Relaxed structures: LaAlO3

Biaxial strain was applied to LaAlO3 in the (111) plane. Positive strain is tensile. Indices refer to the conventional cell of the ordered crystal (Pm-3m). The atoms and the rest of the lattice relaxed, so that the only stress is the imposed one.

LaAlO3 (Pm-3m), +1.5% biaxial strain in the (111) plane, relaxed in PBE (GPAW):
{"group": "R-3m", "cell": {"a": 5.483, "c": 6.57}, "sites": [["Al", "3a", 0, 0, 0], ["La", "3b", 0, 0, 0.5], ["O", "9d", 0, 0.5, 0.5]]}

LaAlO3 (Pm-3m), +3% biaxial strain in the (111) plane, relaxed in PBE (GPAW):
{"group": "R-3m", "cell": {"a": 5.564, "c": 6.527}, "sites": [["Al", "3a", 0, 0, 0], ["La", "3b", 0, 0, 0.5], ["O", "9d", 0, 0.5, 0.5]]}

LaAlO3 (Pm-3m), +4.5% biaxial strain in the (111) plane, relaxed in PBE (GPAW):
{"group": "R-3m", "cell": {"a": 5.645, "c": 6.488}, "sites": [["Al", "3a", 0, 0, 0], ["La", "3b", 0, 0, 0.5], ["O", "9d", 0, 0.5, 0.5]]}

LaAlO3 (Pm-3m), +4.5% biaxial strain in the (111) plane, other dimensions held, relaxed in PBE (GPAW):
{"group": "R-3m", "cell": {"a": 5.645, "c": 6.616}, "sites": [["Al", "3a", 0, 0, 0], ["La", "3b", 0, 0, 0.5], ["O", "9d", 0, 0.5, 0.5]]}
